Relaxed structures: LiCuO

Films of LiCuO with (110) faces were cut to different thicknesses. Each has the bulk's composition, and bare surfaces. The in-plane lattice was held at the bulk's, and all atoms relaxed.

The (110) surface of LiCuO (I4/mmm), 6.0 Å film, relaxed in PBE (VASP):
12
Lattice="6.3229 0.0001 0 -1.1861 3.6867 0 0 0 17.2256" pbc="T T F"
Li 2.104 0.677 6.586
Li 3.033 3.01 6.586
O 3.972 1.278 6.734
Cu -0.593 1.843 6.73
O 1.165 2.409 6.734
Cu 3.947 1.27 8.613
Cu 1.19 2.417 8.613
O 3.972 1.278 10.492
Cu -0.593 1.843 10.496
O 1.165 2.409 10.492
Li 2.104 0.677 10.639
Li 3.033 3.01 10.639

The (110) surface of LiCuO (I4/mmm), 12.0 Å film, relaxed in PBE (VASP):
24
Lattice="6.3229 0.0001 0 -1.1861 3.6867 0 0 0 23.2447" pbc="T T F"
Li 2.102 0.676 6.582
Li 3.035 3.011 6.582
O 3.971 1.278 6.732
Cu -0.593 1.843 6.739
O 1.165 2.409 6.732
Cu 3.928 1.264 8.608
Cu 1.209 2.423 8.608
O 3.956 1.273 10.474
Cu -0.593 1.843 10.531
O 1.18 2.414 10.474
Li 2.014 0.648 10.723
Li 3.123 3.039 10.723
Li 3.716 1.196 12.522
Li 1.421 2.491 12.522
Cu 0 0 12.713
O 1.774 0.571 12.771
O 3.363 3.116 12.771
Cu 1.802 0.58 14.636
Cu 3.334 3.107 14.636
Cu 0 0 16.506
O 1.758 0.566 16.513
O 3.378 3.121 16.513
Li 3.628 1.167 16.663
Li 1.509 2.52 16.663

The (110) surface of LiCuO (I4/mmm), 18.1 Å film, relaxed in PBE (VASP):
36
Lattice="6.3229 0.0001 0 -1.1861 3.6867 0 0 0 29.2639" pbc="T T F"
Li 2.102 0.676 6.575
Li 3.035 3.011 6.575
O 3.971 1.278 6.724
Cu -0.593 1.843 6.732
O 1.165 2.409 6.724
Cu 3.928 1.264 8.601
Cu 1.209 2.423 8.601
O 3.957 1.273 10.468
Cu -0.593 1.843 10.524
O 1.18 2.414 10.468
Li 2.014 0.648 10.717
Li 3.123 3.039 10.717
Li 3.718 1.196 12.517
Li 1.419 2.491 12.517
Cu 0 0 12.722
O 1.774 0.571 12.768
O 3.363 3.116 12.768
Cu 1.819 0.585 14.632
Cu 3.318 3.102 14.632
Cu 0 0 16.542
O 1.774 0.571 16.496
O 3.363 3.116 16.496
Li 3.718 1.196 16.747
Li 1.419 2.491 16.747
Li 2.014 0.648 18.547
Li 3.123 3.039 18.547
Cu -0.593 1.843 18.74
O 3.957 1.273 18.796
O 1.18 2.414 18.796
Cu 3.928 1.264 20.663
Cu 1.209 2.423 20.663
O 3.971 1.278 22.54
Cu -0.593 1.843 22.532
O 1.165 2.409 22.54
Li 2.102 0.676 22.689
Li 3.035 3.011 22.689
